Relaxed structures: SnZn3Hf4O12

In SnZn3Hf4O12, every Zn atom was replaced by Mg, Cu, Cd or Hg. Each began in the structure of SnZn3Hf4O12, and the atoms and the lattice relaxed within its symmetry.

SnCd3Hf4O12 (Im-3), held on the lattice of SnZn3Hf4O12, relaxed in PBEsol (VASP):
{"group": "Im-3", "cell": {"a": 7.778}, "sites": [["Cd", "6b", 0, 0, 0.5], ["Hf", "8c", 0.25, 0.25, 0.25], ["O", "24g", 0, 0.1915, 0.2952], ["Sn", "2a", 0, 0, 0]]}
